Relaxed structures from a DFT study of As on O's site in In2O3 (Ia-3)

They can include metastable forms and reference structures, such as a clean host or a free molecule. Learned potentials proposed many of the starting structures, and made any amorphous part.

A periodic cell (AsIn32O47, charge +3), relaxed in HSE06:
80
Lattice="0 0 -10.1568 0 10.1568 0 10.1568 0 0" pbc="T T T"
In 5.088 5.08 -10.155
In 7.606 2.198 -10.094
In 2.578 7.923 -10.103
In 10.148 10.144 -10.103
In 5.13 10.151 -10.149
O 3.687 1.374 -9.3
O 6.515 3.751 -9.181
O 1.433 6.404 -9.175
O 8.724 8.785 -9.185
O 0.998 3.646 -8.838
O 8.821 5.995 -8.753
O 6.072 6.494 -8.813
O 4.145 8.729 -8.797
O 6.434 0.96 -8.711
O 3.745 4.106 -8.741
O 9.18 1.39 -8.641
O 1.323 9.211 -8.621
In 5.13 2.589 -8.008
In 10.118 7.528 -8.046
In 3.016 0.086 -7.777
In 2.244 5.117 -7.649
In 7.29 5.085 -7.617
In 7.946 10.098 -7.622
In 0.031 2.618 -7.276
In 5.126 7.599 -7.3
O 1.51 1.154 -6.636
O 4.239 1.418 -6.5
O 8.831 4.096 -6.482
O 3.797 6.09 -6.513
O 9.209 8.718 -6.474
O 6.372 9.191 -6.479
O 6.057 3.705 -6.421
O 0.995 6.63 -6.372
O 1.455 3.829 -6.063
O 6.565 6.456 -6.039
O 3.34 8.942 -6.013
In 0.928 9.464 -5.776
O 8.729 1.369 -5.719
In 2.757 2.356 -5.313
In 5.161 5.13 -5.062
In 10.147 5.161 -5.093
In 7.617 8.03 -5.063
In 5.001 10.153 -5.057
In 7.544 2.99 -5.028
In 2.661 7.128 -5.009
As 9.644 0.753 -4.278
O 6.358 1.391 -4.087
O 3.719 3.777 -4.143
O 8.795 6.605 -4.055
O 1.558 8.663 -3.915
O 3.46 1.039 -3.749
O 9.202 3.793 -3.728
O 4.175 6.466 -3.696
O 6.014 8.768 -3.731
O 8.718 9.482 -3.682
O 6.437 4.161 -3.614
O 1.383 5.974 -3.646
In 5.046 2.584 -2.868
In 0.124 7.518 -2.782
In 7.142 0.061 -2.458
In 2.89 5.051 -2.508
In 7.973 5.136 -2.519
In 2.283 10.055 -2.438
In 10.003 2.555 -2.157
In 5.107 7.594 -2.167
O 1.312 4.066 -1.437
O 6.437 6.057 -1.4
O 3.792 9.159 -1.374
O 8.736 0.931 -1.254
O 5.993 1.465 -1.318
O 4.092 3.672 -1.348
O 9.214 6.484 -1.31
O 1.366 1.328 -1.151
O 0.997 8.705 -1.245
O 3.661 6.413 -0.958
O 6.505 8.806 -0.962
O 8.694 3.731 -0.948
In 2.524 2.885 -0.052
In 0.003 5.034 -0.002
In 7.617 7.262 0

A periodic cell (AsIn32O47, charge +2, net moment 1 μB), relaxed in HSE06:
80
Lattice="0 0 -10.1568 0 10.1568 0 10.1568 0 0" pbc="T T T"
In 7.605 7.269 -10.15
In 5.103 10.127 -10.151
In 7.564 2.157 -10.142
In 2.646 2.902 -10.101
In 0.022 5.164 -10.104
In 2.582 7.92 -10.118
In 0.001 10.047 -10.106
O 3.704 1.333 -9.171
O 6.505 3.725 -9.201
O 8.722 8.783 -9.162
O 1.45 6.426 -9.143
O 9.212 1.417 -8.868
O 6.42 0.948 -8.75
O 0.983 3.641 -8.83
O 6.053 6.494 -8.815
O 4.119 8.725 -8.805
O 3.771 4.118 -8.713
O 8.821 6.061 -8.728
O 1.351 9.148 -8.708
In 5.115 2.534 -7.995
In 0.003 7.605 -7.962
In 7.912 10.112 -7.653
In 2.235 5.104 -7.625
In 7.269 5.085 -7.643
In 2.903 10.133 -7.636
In 10.147 2.529 -7.325
In 5.08 7.605 -7.272
O 8.809 4.1 -6.556
O 1.386 0.981 -6.514
O 4.192 1.396 -6.452
O 6.008 3.683 -6.453
O 3.747 6.066 -6.483
O 6.402 9.157 -6.493
O 1.003 6.558 -6.418
O 9.141 8.665 -6.436
O 8.662 1.306 -6.164
O 1.432 3.775 -6.088
O 6.516 6.407 -6.049
O 3.64 8.819 -6.035
In 2.726 2.296 -5.275
In 7.503 2.825 -5.221
In 10.132 5.179 -5.203
In 10.115 10.046 -5.229
In 5.112 5.119 -5.064
In 2.556 7.294 -5.056
In 7.58 7.936 -5.061
In 5.056 10.114 -5.067
O 6.431 1.327 -4.122
O 3.727 3.759 -4.127
O 8.728 6.352 -4.094
O 1.406 8.925 -4.076
O 9.241 3.49 -3.999
As 0.299 2.194 -3.922
O 3.544 1.021 -3.69
O 6.514 4.079 -3.683
O 1.331 6.066 -3.676
O 4.105 6.505 -3.72
O 6.033 8.731 -3.725
O 8.803 9.147 -3.677
In 5.084 2.545 -2.885
In 10.151 7.613 -2.874
In 2.878 5.083 -2.538
In 7.94 5.096 -2.515
In 7.28 10.145 -2.542
In 2.28 10.052 -2.446
In 5.101 7.591 -2.183
In 0.067 2.529 -1.534
O 6.04 1.399 -1.368
O 4.128 3.661 -1.36
O 6.42 6.041 -1.418
O 3.791 9.141 -1.396
O 8.799 0.898 -1.319
O 1.406 4.183 -1.271
O 9.18 6.501 -1.342
O 1.006 8.68 -1.321
O 3.667 6.405 -0.967
O 6.521 8.803 -0.975
O 1.556 1.225 -0.865
O 8.691 3.779 -0.944
In 5.089 5.083 -0.002

A periodic cell (AsIn32O47, charge +1), relaxed in HSE06:
80
Lattice="0 0 -10.1568 0 10.1568 0 10.1568 0 0" pbc="T T T"
In 7.609 7.259 -10.155
In 7.556 2.146 -10.128
In 2.628 2.897 -10.115
In 0.024 5.142 -10.121
In 2.575 7.92 -10.12
In 10.151 10.04 -10.094
In 5.089 10.129 -10.143
O 3.699 1.34 -9.162
O 6.5 3.72 -9.196
O 1.44 6.424 -9.153
O 8.712 8.774 -9.145
O 9.202 1.41 -8.867
O 0.968 3.627 -8.884
O 6.053 6.492 -8.816
O 4.108 8.731 -8.796
O 6.403 0.947 -8.735
O 3.772 4.121 -8.731
O 8.824 6.059 -8.738
O 1.349 9.132 -8.713
In 5.098 2.538 -7.967
In 10.15 7.614 -7.939
In 2.249 5.129 -7.653
In 7.274 5.082 -7.644
In 7.912 10.123 -7.639
In 2.879 10.153 -7.622
In 0.002 2.535 -7.344
In 5.083 7.62 -7.268
O 1.344 0.982 -6.571
O 8.821 4.111 -6.579
O 3.759 6.085 -6.492
O 6.394 9.165 -6.483
O 4.146 1.433 -6.417
O 6.029 3.684 -6.446
O 1.005 6.588 -6.411
O 9.142 8.699 -6.408
O 8.629 1.336 -6.192
O 1.464 3.835 -6.199
O 6.523 6.414 -6.052
O 3.64 8.836 -6.036
In 2.648 2.333 -5.223
In 7.553 2.843 -5.195
In 0.013 5.147 -5.207
In 10.067 10.11 -5.16
In 5.121 5.12 -5.07
In 2.556 7.31 -5.056
In 7.583 7.935 -5.051
In 5.045 10.14 -5.057
O 6.457 1.329 -4.114
O 3.763 3.773 -4.128
O 8.743 6.341 -4.107
O 1.411 8.913 -4.064
O 9.311 3.508 -4.029
As 0.418 2.162 -3.913
O 6.529 4.079 -3.68
O 1.348 6.062 -3.68
O 4.11 6.509 -3.725
O 6.018 8.734 -3.722
O 3.601 0.998 -3.649
O 8.771 9.098 -3.641
In 5.09 2.535 -2.891
In 0.002 7.602 -2.884
In 2.878 5.064 -2.55
In 7.968 5.083 -2.534
In 7.273 10.137 -2.533
In 2.273 10.057 -2.445
In 5.097 7.587 -2.182
In 0.035 2.481 -1.585
O 6.029 1.392 -1.357
O 4.129 3.652 -1.362
O 6.431 6.031 -1.426
O 3.779 9.133 -1.384
O 8.762 0.864 -1.278
O 1.395 4.164 -1.303
O 9.186 6.487 -1.346
O 0.997 8.672 -1.317
O 8.688 3.754 -0.96
O 3.667 6.397 -0.967
O 6.506 8.791 -0.962
O 1.544 1.213 -0.849
In 5.095 5.074 -0.012

A periodic cell (AsIn32O47, net moment 1 μB), relaxed in HSE06:
80
Lattice="0 0 -10.1568 0 10.1568 0 10.1568 0 0" pbc="T T T"
In 7.56 2.159 -10.122
In 2.571 2.896 -10.117
In 0.002 5.142 -10.112
In 10.152 10.105 -10.121
O 3.696 1.347 -9.187
O 6.49 3.731 -9.182
O 1.437 6.429 -9.171
O 8.718 8.792 -9.176
O 9.177 1.417 -8.845
O 0.953 3.66 -8.844
O 6.053 6.489 -8.82
O 4.113 8.722 -8.835
O 6.395 0.945 -8.745
O 3.752 4.118 -8.735
O 8.808 6.062 -8.72
O 1.343 9.13 -8.745
In 5.105 2.547 -7.978
In 0.003 7.602 -7.959
In 2.897 10.134 -7.663
In 2.216 5.115 -7.643
In 7.284 5.066 -7.616
In 7.919 10.139 -7.649
In 0.008 2.521 -7.315
In 5.08 7.612 -7.285
O 1.359 0.956 -6.654
O 4.182 1.401 -6.457
O 8.838 4.093 -6.519
O 3.758 6.062 -6.506
O 6.409 9.159 -6.5
O 6.061 3.657 -6.424
O 0.98 6.534 -6.41
O 9.133 8.673 -6.45
O 8.659 1.32 -6.163
O 1.476 3.8 -6.167
O 6.516 6.409 -6.061
O 3.657 8.818 -6.067
In 2.721 2.308 -5.266
In 10.112 10.03 -5.221
In 7.635 2.858 -5.097
In 0.022 5.066 -5.102
In 5.122 5.103 -5.074
In 2.558 7.271 -5.08
In 7.591 7.931 -5.059
In 5.082 10.129 -5.069
O 6.512 1.327 -4.11
O 3.743 3.771 -4.135
O 8.748 6.402 -4.12
O 1.428 8.804 -4.111
As 0.7 1.837 -3.891
O 9.169 3.678 -3.762
O 3.745 0.963 -3.666
O 6.445 4.097 -3.656
O 1.353 6.029 -3.662
O 4.112 6.504 -3.736
O 6.034 8.721 -3.731
O 8.781 9.118 -3.662
In 5.093 2.534 -2.894
In 0.003 7.605 -2.894
In 7.964 5.089 -2.558
In 2.881 5.056 -2.55
In 2.225 10.13 -2.505
In 7.289 10.148 -2.546
In 5.08 7.603 -2.196
In 10.097 2.603 -1.761
O 6.031 1.411 -1.354
O 4.106 3.653 -1.357
O 6.424 6.041 -1.429
O 3.738 9.165 -1.424
O 8.755 0.926 -1.315
O 1.364 4.181 -1.313
O 9.18 6.503 -1.343
O 0.976 8.711 -1.345
O 3.661 6.412 -0.978
O 6.493 8.804 -0.978
O 8.658 3.791 -0.878
O 1.457 1.298 -0.838
In 5.083 5.077 -0.014
In 7.605 7.269 -0.006
In 2.546 7.942 -0.009
In 5.073 10.146 -0.021

A periodic cell (AsIn32O47, net moment 1 μB), relaxed in HSE06:
80
Lattice="0 0 -10.1568 0 10.1568 0 10.1568 0 0" pbc="T T T"
In 7.556 2.149 -10.127
In 2.626 2.892 -10.112
In 0.021 5.142 -10.117
In 2.574 7.917 -10.122
In 10.152 10.042 -10.095
In 5.091 10.129 -10.146
O 3.698 1.337 -9.163
O 6.5 3.722 -9.193
O 1.435 6.425 -9.153
O 8.714 8.776 -9.148
O 9.202 1.41 -8.862
O 0.968 3.629 -8.878
O 6.052 6.495 -8.821
O 4.111 8.73 -8.802
O 6.404 0.949 -8.732
O 3.771 4.12 -8.729
O 8.823 6.058 -8.732
O 1.348 9.134 -8.71
In 5.098 2.538 -7.967
In 10.149 7.615 -7.937
In 2.248 5.132 -7.656
In 7.274 5.082 -7.641
In 7.912 10.12 -7.641
In 2.88 10.151 -7.623
In 0.002 2.535 -7.34
In 5.084 7.619 -7.272
O 1.351 0.982 -6.567
O 8.819 4.108 -6.571
O 3.759 6.082 -6.493
O 6.394 9.169 -6.483
O 4.146 1.432 -6.419
O 6.028 3.682 -6.443
O 1.007 6.586 -6.413
O 9.143 8.702 -6.406
O 8.634 1.332 -6.192
O 1.463 3.837 -6.204
O 6.524 6.414 -6.057
O 3.64 8.834 -6.042
In 2.648 2.337 -5.228
In 7.553 2.839 -5.193
In 0.012 5.145 -5.205
In 10.075 10.118 -5.153
In 5.123 5.122 -5.069
In 2.558 7.311 -5.057
In 7.584 7.934 -5.053
In 5.042 10.139 -5.057
O 6.46 1.327 -4.115
O 3.76 3.775 -4.13
O 8.74 6.341 -4.111
O 1.412 8.91 -4.068
O 9.299 3.511 -4.012
As 0.43 2.167 -3.917
O 3.596 1 -3.655
O 6.523 4.078 -3.681
O 1.342 6.059 -3.681
O 4.108 6.509 -3.727
O 6.019 8.732 -3.725
O 8.777 9.103 -3.644
In 5.088 2.536 -2.89
In 0.001 7.602 -2.882
In 2.874 5.062 -2.55
In 7.971 5.075 -2.538
In 7.277 10.139 -2.535
In 2.275 10.053 -2.446
In 5.1 7.584 -2.186
In 0.034 2.485 -1.577
O 6.028 1.396 -1.355
O 4.125 3.647 -1.358
O 6.431 6.027 -1.43
O 3.783 9.13 -1.389
O 8.764 0.87 -1.278
O 1.391 4.166 -1.295
O 9.186 6.487 -1.345
O 0.996 8.671 -1.315
O 8.688 3.755 -0.954
O 3.666 6.395 -0.968
O 6.51 8.794 -0.965
O 1.543 1.211 -0.853
In 5.094 5.072 -0.013
In 7.609 7.261 -0.001

A periodic cell (AsIn32O47, charge -1), relaxed in HSE06:
80
Lattice="0 0 -10.1568 0 10.1568 0 10.1568 0 0" pbc="T T T"
In 7.572 2.17 -10.122
In 2.535 2.899 -10.112
In 10.142 5.139 -10.115
In 0 10.136 -10.132
O 3.7 1.351 -9.193
O 6.484 3.74 -9.179
O 1.431 6.426 -9.178
O 8.72 8.805 -9.186
O 4.116 8.72 -8.85
O 9.159 1.424 -8.829
O 0.935 3.686 -8.816
O 6.047 6.491 -8.82
O 6.394 0.95 -8.744
O 3.74 4.117 -8.733
O 8.796 6.07 -8.717
O 1.345 9.122 -8.747
In 5.103 2.55 -7.979
In 0.005 7.602 -7.966
In 2.905 10.132 -7.672
In 2.193 5.1 -7.635
In 7.285 5.064 -7.607
In 7.93 10.153 -7.65
In 0.012 2.514 -7.296
In 5.077 7.615 -7.289
O 1.355 0.945 -6.695
O 4.186 1.401 -6.468
O 8.839 4.096 -6.503
O 3.756 6.049 -6.518
O 9.134 8.674 -6.466
O 6.42 9.159 -6.511
O 6.072 3.652 -6.42
O 0.966 6.502 -6.422
O 8.67 1.323 -6.154
O 1.476 3.779 -6.143
O 6.508 6.411 -6.064
O 3.671 8.81 -6.08
In 2.728 2.281 -5.242
In 10.129 10.011 -5.226
In 7.668 2.868 -5.063
In 0.023 5.037 -5.066
In 5.114 5.093 -5.077
In 2.557 7.239 -5.099
In 7.601 7.936 -5.067
In 5.12 10.136 -5.08
O 1.412 8.695 -4.162
O 6.582 1.33 -4.106
O 3.731 3.774 -4.136
O 8.751 6.434 -4.133
As 0.849 1.639 -3.808
O 3.893 0.942 -3.667
O 9.09 3.773 -3.693
O 1.352 5.983 -3.657
O 4.112 6.501 -3.74
O 6.05 8.709 -3.736
O 8.781 9.121 -3.661
O 6.402 4.112 -3.647
In 5.105 2.531 -2.895
In 0.012 7.602 -2.903
In 7.93 5.132 -2.559
In 2.881 5.042 -2.549
In 2.228 10.14 -2.538
In 7.304 10.154 -2.548
In 5.066 7.617 -2.206
In 10.054 2.66 -1.885
O 6.405 6.061 -1.421
O 3.725 9.174 -1.432
O 8.749 0.948 -1.325
O 6.039 1.423 -1.343
O 4.099 3.652 -1.349
O 1.348 4.197 -1.315
O 9.163 6.52 -1.34
O 0.974 8.702 -1.341
O 3.657 6.416 -0.981
O 6.484 8.814 -0.981
O 8.65 3.804 -0.862
O 1.394 1.357 -0.758
In 5.068 0.004 -0.031
In 5.069 5.078 -0.011
In 7.599 7.285 -0.002
In 2.53 7.946 -0.022

A periodic cell (AsIn32O47, charge +4, net moment 1 μB), relaxed in DD-RSH-CAM:
80
Lattice="0 0 -10.1568 0 10.1568 0 10.1568 0 0" pbc="T T T"
In 7.598 2.202 -10.106
In 0.009 5.059 -10.143
In 5.096 5.091 -10.147
In 2.585 7.921 -10.099
In 10.14 10.156 -10.112
O 3.688 1.392 -9.286
O 6.509 3.746 -9.171
O 1.42 6.424 -9.153
O 8.736 8.784 -9.215
O 1.008 3.664 -8.822
O 8.798 5.992 -8.758
O 6.066 6.497 -8.805
O 4.12 8.753 -8.802
O 6.436 0.966 -8.735
O 9.186 1.38 -8.66
O 3.75 4.118 -8.744
O 1.297 9.224 -8.483
In 10.07 7.51 -8.068
In 5.133 2.598 -8.004
In 3.035 0.119 -7.764
In 7.922 10.083 -7.655
In 2.257 5.125 -7.644
In 7.283 5.074 -7.61
In 0.053 2.608 -7.283
In 5.093 7.599 -7.303
O 1.469 1.103 -6.507
O 4.222 1.425 -6.499
O 3.781 6.083 -6.487
O 9.171 8.726 -6.488
O 6.361 9.176 -6.485
O 6.071 3.697 -6.415
O 8.844 4.071 -6.447
O 0.996 6.745 -6.342
O 1.458 3.836 -6.069
O 6.536 6.44 -6.052
O 3.37 8.911 -6.027
In 0.994 9.265 -5.985
O 8.693 1.295 -5.746
In 2.761 2.352 -5.288
In 5.024 0.005 -5.061
In 0.012 5.145 -5.067
In 5.156 5.114 -5.061
In 7.585 7.985 -5.087
In 7.547 2.99 -5.023
In 2.685 7.132 -4.971
As 9.575 0.672 -4.38
O 6.379 1.4 -4.083
O 3.73 3.772 -4.128
O 8.802 6.566 -4.061
O 1.463 8.738 -3.983
O 3.494 1.034 -3.744
O 9.245 3.702 -3.698
O 4.187 6.462 -3.68
O 6.029 8.777 -3.729
O 8.703 9.465 -3.749
O 6.466 4.164 -3.622
O 1.401 6.001 -3.641
In 5.059 2.592 -2.865
In 0.115 7.531 -2.796
In 7.126 0.063 -2.464
In 2.911 5.066 -2.49
In 7.98 5.132 -2.506
In 2.285 10.057 -2.454
In 5.112 7.603 -2.161
In 10.039 2.617 -2.065
O 1.332 4.101 -1.399
O 6.443 6.067 -1.397
O 3.78 9.156 -1.377
O 8.76 0.971 -1.324
O 6.001 1.462 -1.322
O 4.1 3.686 -1.348
O 9.216 6.494 -1.321
O 1.364 1.348 -1.169
O 1.01 8.728 -1.238
O 6.498 8.82 -0.966
O 8.698 3.757 -0.916
O 3.673 6.422 -0.947
In 5.114 0.003 -0.003
In 2.546 2.913 -0.036
In 7.599 7.261 -0.009

A periodic cell (AsIn32O47, charge +3), relaxed in DD-RSH-CAM:
80
Lattice="0 0 -10.1568 0 10.1568 0 10.1568 0 0" pbc="T T T"
In 5.09 5.08 -10.153
In 7.603 2.194 -10.092
In 0.004 5.031 -10.148
In 2.578 7.922 -10.101
In 10.142 10.135 -10.117
In 5.124 10.151 -10.145
O 3.689 1.376 -9.29
O 6.51 3.745 -9.178
O 1.435 6.403 -9.17
O 8.733 8.775 -9.186
O 1.002 3.65 -8.832
O 8.824 6.006 -8.752
O 6.081 6.486 -8.811
O 4.148 8.734 -8.787
O 6.438 0.961 -8.719
O 3.745 4.105 -8.745
O 1.342 9.2 -8.671
O 9.181 1.378 -8.633
In 5.132 2.589 -8.008
In 10.134 7.532 -8.045
In 3.01 0.081 -7.777
In 2.245 5.113 -7.647
In 7.296 5.086 -7.619
In 7.949 10.085 -7.64
In 0.036 2.615 -7.276
In 5.137 7.595 -7.305
O 1.515 1.144 -6.635
O 4.241 1.414 -6.507
O 8.833 4.098 -6.48
O 3.799 6.101 -6.509
O 9.238 8.734 -6.481
O 6.385 9.185 -6.478
O 6.06 3.72 -6.426
O 1.003 6.59 -6.386
O 1.457 3.809 -6.067
O 6.563 6.462 -6.042
O 3.317 8.949 -6.012
O 8.736 1.407 -5.706
In 0.932 9.488 -5.742
In 2.772 2.355 -5.319
In 5.003 0.002 -5.063
In 5.159 5.136 -5.063
In 10.151 5.149 -5.091
In 7.621 8.037 -5.064
In 7.536 3.009 -5.028
In 2.655 7.126 -5.017
As 9.604 0.77 -4.275
O 6.338 1.406 -4.085
O 3.731 3.77 -4.142
O 8.813 6.625 -4.051
O 1.549 8.646 -3.916
O 3.448 1.028 -3.76
O 9.192 3.813 -3.717
O 1.396 5.96 -3.653
O 4.165 6.463 -3.697
O 6.001 8.775 -3.731
O 8.656 9.533 -3.719
O 6.44 4.172 -3.622
In 5.051 2.595 -2.868
In 0.153 7.474 -2.77
In 7.118 0.064 -2.451
In 2.9 5.046 -2.506
In 7.972 5.138 -2.513
In 2.283 10.043 -2.436
In 5.102 7.594 -2.167
In 9.997 2.565 -2.137
O 1.319 4.065 -1.423
O 6.44 6.062 -1.395
O 3.785 9.154 -1.362
O 5.985 1.459 -1.32
O 4.091 3.676 -1.35
O 9.215 6.464 -1.307
O 0.999 8.697 -1.261
O 8.725 0.93 -1.244
O 1.359 1.323 -1.154
O 3.67 6.415 -0.959
O 6.492 8.802 -0.962
O 8.699 3.724 -0.938
In 2.527 2.885 -0.049
In 7.619 7.259 -0.002

A periodic cell (AsIn32O47, charge +2, net moment 1 μB), relaxed in DD-RSH-CAM:
80
Lattice="0 0 -10.1568 0 10.1568 0 10.1568 0 0" pbc="T T T"
In 7.561 2.155 -10.139
In 2.65 2.902 -10.099
In 0.024 5.165 -10.106
In 7.606 7.27 -10.149
In 2.583 7.92 -10.115
In 0.002 10.043 -10.1
In 5.104 10.126 -10.148
O 3.711 1.337 -9.168
O 6.495 3.719 -9.199
O 8.728 8.779 -9.158
O 1.444 6.428 -9.142
O 9.212 1.411 -8.862
O 6.424 0.949 -8.753
O 0.985 3.647 -8.827
O 6.057 6.488 -8.81
O 4.117 8.73 -8.797
O 3.768 4.116 -8.722
O 8.819 6.066 -8.738
O 1.357 9.143 -8.712
In 5.112 2.533 -7.994
In 0.003 7.606 -7.963
In 7.917 10.115 -7.652
In 2.235 5.102 -7.629
In 7.269 5.086 -7.647
In 2.902 10.135 -7.633
In 10.148 2.53 -7.329
In 5.081 7.605 -7.269
O 8.805 4.102 -6.563
O 1.386 0.981 -6.51
O 4.185 1.394 -6.453
O 6.011 3.689 -6.46
O 3.743 6.068 -6.48
O 6.408 9.155 -6.488
O 1.006 6.553 -6.426
O 9.141 8.67 -6.441
O 8.666 1.312 -6.167
O 1.431 3.773 -6.096
O 6.508 6.411 -6.049
O 3.649 8.816 -6.035
In 2.722 2.295 -5.274
In 7.495 2.829 -5.232
In 10.135 5.185 -5.215
In 10.114 10.041 -5.234
In 5.109 5.117 -5.066
In 2.56 7.291 -5.058
In 7.58 7.936 -5.061
In 5.059 10.116 -5.069
O 6.423 1.334 -4.123
O 3.737 3.752 -4.128
O 8.738 6.355 -4.095
O 1.398 8.92 -4.073
O 9.242 3.501 -4.033
As 0.268 2.207 -3.91
O 3.537 1.02 -3.692
O 6.521 4.081 -3.69
O 1.339 6.069 -3.684
O 4.105 6.498 -3.716
O 6.035 8.738 -3.72
O 8.797 9.144 -3.683
In 5.087 2.547 -2.886
In 10.152 7.612 -2.877
In 2.883 5.085 -2.534
In 7.936 5.105 -2.515
In 7.277 10.141 -2.537
In 2.288 10.039 -2.442
In 5.102 7.591 -2.182
In 0.064 2.524 -1.498
O 6.041 1.392 -1.372
O 4.128 3.668 -1.365
O 6.424 6.046 -1.411
O 3.791 9.134 -1.384
O 8.789 0.893 -1.297
O 1.413 4.177 -1.26
O 9.179 6.497 -1.347
O 1.009 8.683 -1.325
O 3.675 6.409 -0.965
O 6.514 8.797 -0.973
O 1.553 1.224 -0.864
O 8.692 3.78 -0.946
In 5.09 5.083 -0.002

A periodic cell (AsIn32O47, charge +1), relaxed in DD-RSH-CAM:
80
Lattice="0 0 -10.1568 0 10.1568 0 10.1568 0 0" pbc="T T T"
In 7.609 7.26 -10.153
In 7.556 2.145 -10.127
In 2.63 2.897 -10.112
In 0.025 5.144 -10.12
In 2.576 7.92 -10.116
In 10.152 10.039 -10.09
In 5.091 10.128 -10.14
O 3.705 1.343 -9.16
O 6.491 3.713 -9.195
O 1.435 6.427 -9.15
O 8.718 8.771 -9.143
O 9.2 1.404 -8.862
O 0.969 3.634 -8.88
O 6.055 6.486 -8.81
O 4.107 8.736 -8.788
O 6.406 0.948 -8.738
O 3.767 4.119 -8.737
O 8.82 6.065 -8.746
O 1.353 9.128 -8.718
In 5.095 2.537 -7.967
In 10.15 7.617 -7.941
In 2.247 5.128 -7.655
In 7.273 5.082 -7.647
In 7.913 10.123 -7.64
In 2.879 10.153 -7.62
In 0.002 2.536 -7.348
In 5.083 7.62 -7.265
O 1.345 0.984 -6.571
O 8.817 4.112 -6.586
O 6.03 3.691 -6.452
O 3.754 6.087 -6.487
O 6.398 9.162 -6.477
O 4.141 1.429 -6.418
O 1.006 6.586 -6.418
O 9.141 8.706 -6.412
O 8.63 1.341 -6.2
O 1.461 3.834 -6.206
O 6.515 6.418 -6.05
O 3.646 8.832 -6.034
In 2.647 2.333 -5.222
In 7.547 2.843 -5.205
In 0.013 5.153 -5.218
In 10.064 10.109 -5.162
In 5.12 5.118 -5.071
In 2.558 7.306 -5.057
In 7.582 7.935 -5.051
In 5.045 10.14 -5.056
O 6.449 1.333 -4.114
O 9.316 3.509 -4.062
O 3.772 3.767 -4.128
O 8.751 6.342 -4.106
O 1.402 8.907 -4.061
As 0.4 2.174 -3.924
O 3.599 0.995 -3.651
O 6.539 4.079 -3.687
O 1.355 6.063 -3.687
O 4.11 6.501 -3.719
O 6.02 8.739 -3.715
O 8.766 9.094 -3.646
In 5.091 2.534 -2.892
In 0.003 7.601 -2.886
In 2.881 5.064 -2.547
In 7.964 5.09 -2.531
In 7.273 10.134 -2.529
In 2.281 10.046 -2.443
In 5.097 7.588 -2.179
In 0.035 2.48 -1.558
O 6.032 1.385 -1.36
O 4.13 3.658 -1.366
O 6.434 6.036 -1.418
O 9.185 6.484 -1.35
O 3.778 9.128 -1.371
O 8.758 0.863 -1.263
O 1.402 4.162 -1.289
O 1.002 8.676 -1.32
O 8.689 3.756 -0.961
O 3.675 6.401 -0.966
O 6.5 8.787 -0.961
O 1.54 1.212 -0.85
In 5.095 5.073 -0.011

A periodic cell (AsIn32O47, net moment 1 μB), relaxed in DD-RSH-CAM:
80
Lattice="0 0 -10.1568 0 10.1568 0 10.1568 0 0" pbc="T T T"
In 7.559 2.158 -10.121
In 2.572 2.895 -10.117
In 0.003 5.142 -10.11
In 10.153 10.105 -10.121
O 3.702 1.349 -9.186
O 6.483 3.725 -9.18
O 1.43 6.431 -9.167
O 8.725 8.789 -9.175
O 6.401 0.948 -8.751
O 9.175 1.41 -8.841
O 0.956 3.666 -8.841
O 6.055 6.484 -8.816
O 4.111 8.729 -8.827
O 1.346 9.127 -8.751
O 3.748 4.115 -8.742
O 8.805 6.063 -8.727
In 5.105 2.545 -7.98
In 0.002 7.602 -7.962
In 2.897 10.135 -7.662
In 2.214 5.113 -7.643
In 7.282 5.068 -7.616
In 7.92 10.14 -7.65
In 0.007 2.522 -7.316
In 5.08 7.612 -7.282
O 1.364 0.959 -6.655
O 4.177 1.402 -6.46
O 8.832 4.093 -6.515
O 3.753 6.065 -6.501
O 9.133 8.679 -6.456
O 6.412 9.157 -6.496
O 6.061 3.664 -6.431
O 0.983 6.529 -6.416
O 8.661 1.323 -6.17
O 1.472 3.798 -6.173
O 6.507 6.413 -6.061
O 3.664 8.814 -6.067
In 2.725 2.313 -5.269
In 10.106 10.025 -5.225
In 7.632 2.861 -5.1
In 0.022 5.07 -5.105
In 5.12 5.103 -5.075
In 2.558 7.27 -5.081
In 7.589 7.931 -5.061
In 5.084 10.131 -5.071
O 6.506 1.332 -4.107
O 3.754 3.768 -4.135
O 8.752 6.407 -4.119
O 1.42 8.797 -4.11
As 0.689 1.846 -3.894
O 9.163 3.69 -3.766
O 3.744 0.963 -3.671
O 6.449 4.098 -3.664
O 1.358 6.03 -3.669
O 4.11 6.498 -3.731
O 6.035 8.728 -3.728
O 8.774 9.112 -3.668
In 5.095 2.535 -2.893
In 0.002 7.604 -2.895
In 7.963 5.091 -2.56
In 2.881 5.056 -2.548
In 2.237 10.113 -2.498
In 7.288 10.148 -2.545
In 5.083 7.601 -2.195
In 10.097 2.604 -1.752
O 6.032 1.404 -1.356
O 4.105 3.66 -1.36
O 6.429 6.043 -1.421
O 3.74 9.158 -1.41
O 8.751 0.93 -1.304
O 1.366 4.177 -1.302
O 9.178 6.495 -1.347
O 0.982 8.712 -1.345
O 3.669 6.415 -0.978
O 6.488 8.799 -0.979
O 8.667 3.786 -0.879
O 1.45 1.302 -0.837
In 5.083 5.077 -0.012
In 7.606 7.268 -0.006
In 2.548 7.939 -0.003
In 5.076 10.144 -0.017
